Relaxed structures: MgSe

In MgSe, every Mg atom was replaced by Ca, Zn or Cd. Each began in the structure of MgSe, and the atoms and the lattice relaxed within its symmetry.

MgSe (R-3m), unstable to distortion according to a learned potential, relaxed in HSE06+D3 (VASP):
{"group": "R-3m", "cell": {"a": 4.308, "c": 21.503}, "sites": [["Mg", "6c", 0, 0, 0.2165], ["Se", "6c", 0, 0, 0.092]]}

MgSe (R-3m), unstable to distortion according to a learned potential, relaxed in rev-vdW-DF2 (VASP):
{"group": "R-3m", "cell": {"a": 4.342, "c": 21.479}, "sites": [["Mg", "6c", 0, 0, 0.2169], ["Se", "6c", 0, 0, 0.0911]]}

MgSe (R-3m), unstable to distortion according to a learned potential, relaxed in r2SCAN+D3(BJ) (VASP):
{"group": "R-3m", "cell": {"a": 4.306, "c": 21.389}, "sites": [["Mg", "6c", 0, 0, 0.217], ["Se", "6c", 0, 0, 0.0917]]}

MgSe (R-3m), unstable to distortion according to a learned potential, relaxed in vdW-DF-cx (SIESTA):
{"group": "R-3m", "cell": {"a": 4.379, "c": 21.516}, "sites": [["Mg", "6c", 0, 0, 0.2168], ["Se", "6c", 0, 0, 0.0907]]}

CaSe (R-3m), unstable to distortion according to a learned potential, relaxed in HSE06+D3 (VASP):
{"group": "R-3m", "cell": {"a": 4.865, "c": 22.544}, "sites": [["Ca", "6c", 0, 0, 0.226], ["Se", "6c", 0, 0, 0.0965]]}

CaSe (R-3m), unstable to distortion according to a learned potential, relaxed in rev-vdW-DF2 (VASP):
{"group": "R-3m", "cell": {"a": 4.868, "c": 21.923}, "sites": [["Ca", "6c", 0, 0, 0.2278], ["Se", "6c", 0, 0, 0.0949]]}

CaSe (R-3m), unstable to distortion according to a learned potential, relaxed in r2SCAN+D3(BJ) (VASP):
{"group": "R-3m", "cell": {"a": 4.861, "c": 21.916}, "sites": [["Ca", "6c", 0, 0, 0.228], ["Se", "6c", 0, 0, 0.095]]}

CaSe (R-3m), unstable to distortion according to a learned potential, relaxed in vdW-DF-cx (SIESTA):
{"group": "R-3m", "cell": {"a": 4.869, "c": 21.469}, "sites": [["Ca", "6c", 0, 0, 0.2293], ["Se", "6c", 0, 0, 0.0941]]}

ZnSe (R-3m), unstable to distortion according to a learned potential, relaxed in HSE06+D3 (VASP):
{"group": "R-3m", "cell": {"a": 4.044, "c": 21.336}, "sites": [["Se", "6c", 0, 0, 0.0881], ["Zn", "6c", 0, 0, 0.2115]]}

ZnSe (R-3m), unstable to distortion according to a learned potential, relaxed in rev-vdW-DF2 (VASP):
{"group": "R-3m", "cell": {"a": 4.046, "c": 21.373}, "sites": [["Se", "6c", 0, 0, 0.0863], ["Zn", "6c", 0, 0, 0.2106]]}

ZnSe (R-3m), unstable to distortion according to a learned potential, relaxed in vdW-DF-cx (SIESTA):
{"group": "R-3m", "cell": {"a": 4.034, "c": 21.287}, "sites": [["Se", "6c", 0, 0, 0.0851], ["Zn", "6c", 0, 0, 0.2078]]}

CdSe (R-3m), unstable to distortion according to a learned potential, relaxed in HSE06+D3 (VASP):
{"group": "R-3m", "cell": {"a": 4.421, "c": 21.766}, "sites": [["Cd", "6c", 0, 0, 0.2179], ["Se", "6c", 0, 0, 0.0862]]}

CdSe (R-3m), unstable to distortion according to a learned potential, relaxed in rev-vdW-DF2 (VASP):
{"group": "R-3m", "cell": {"a": 4.418, "c": 21.855}, "sites": [["Cd", "6c", 0, 0, 0.2153], ["Se", "6c", 0, 0, 0.0834]]}

CdSe (R-3m), unstable to distortion according to a learned potential, relaxed in r2SCAN+D3(BJ) (VASP):
{"group": "R-3m", "cell": {"a": 4.41, "c": 21.792}, "sites": [["Cd", "6c", 0, 0, 0.2167], ["Se", "6c", 0, 0, 0.0854]]}

CdSe (R-3m), unstable to distortion according to a learned potential, relaxed in vdW-DF-cx (SIESTA):
{"group": "R-3m", "cell": {"a": 4.382, "c": 21.876}, "sites": [["Cd", "6c", 0, 0, 0.2135], ["Se", "6c", 0, 0, 0.0825]]}
